Relaxed structures: ZnS

In ZnS, a fraction x of the Zn atoms was replaced by Cd. Every composition used one cell of 8 atoms with 4 of these sites, and the atoms and the lattice relaxed.

Zn3CdS4 (P-43m), relaxed in PBEsol (VASP):
{"group": "P-43m", "cell": {"a": 5.477}, "sites": [["Cd", "1a", 0, 0, 0], ["S", "4e", 0.2626, 0.2626, 0.2626], ["Zn", "3c", 0, 0.5, 0.5]]}

ZnCd3S4 (P-43m), relaxed in PBEsol (VASP):
{"group": "P-43m", "cell": {"a": 5.712}, "sites": [["Cd", "3c", 0, 0.5, 0.5], ["S", "4e", 0.2366, 0.2366, 0.2366], ["Zn", "1a", 0, 0, 0]]}
